Crystal record: Hg3ZnCdSeTe4 (Cm)

Hg3ZnCdSeTe4 was modelled from Hg3Zn2SeTe4 (Cm; itself made from HgTe by substitution) by replacing 50% of the Zn by Cd in an ordered pattern.

Method
The geometry is from r2SCAN (VASP, 450 eV cutoff) under symmetry constraints. Single-point runs followed with mBJ (VASP). Values from PBE (VASP) follow a separate relaxation.

Computing times, on virtual CPUs of a shared server
Method | k-points | One run
r2SCAN (VASP) | 6×4×6 | not given
r2SCAN (GPAW) | 6×4×6 | 15 min on 8 CPUs
PBE (VASP) | 6×4×6 | not given
mBJ (VASP) | 6×4×6 | not given
One run is the wall time to compute the 10-atom cell from scratch, at fixed geometry with those k-points, plus any analysis of its bands, orbitals and charges, which differs between methods.

Spin-orbit coupling is left out of the properties listed below, though the crystal holds Hg and Te.

Structure
data_Hg3ZnCdSeTe4
_symmetry_space_group_name_H-M 'Cm'
_symmetry_Int_Tables_number 8
_cell_length_a 23.472
_cell_length_b 4.524
_cell_length_c 6.401
_cell_angle_alpha 90
_cell_angle_beta 105.7
_cell_angle_gamma 90
loop_
_atom_site_label
_atom_site_fract_x
_atom_site_fract_y
_atom_site_fract_z
Cd1 0.7973 0 0.7668
Zn1 0.5998 0 0.6093
Se1 0.2995 0 0.5441
Te1 0.5036 0 0.7473
Te2 0.8968 0 0.1364
Te3 0.697 0 0.9366
Te4 0.1025 0 0.3864
Hg1 0.0045 0 0.0157
Hg2 0.3982 0 0.4011
Hg3 0.2009 0 0.2063

Properties
Method | Band gap (eV) | Formation energy (eV/atom) | Volume per atom (Å³)
r2SCAN | 0.09 | −0.356 | 32.71
mBJ | 0.63 | n/a | n/a
PBE | 0.00 | −0.294 | 33.87

The r2SCAN gap is so narrow that the bands may be crossed or inverted. In GPAW, r2SCAN gives a band gap of 0.17 eV.

Stability
At 0 K, the machine-learned potential PET-OMat-S finds no imaginary vibration in a supercell of 40 atoms.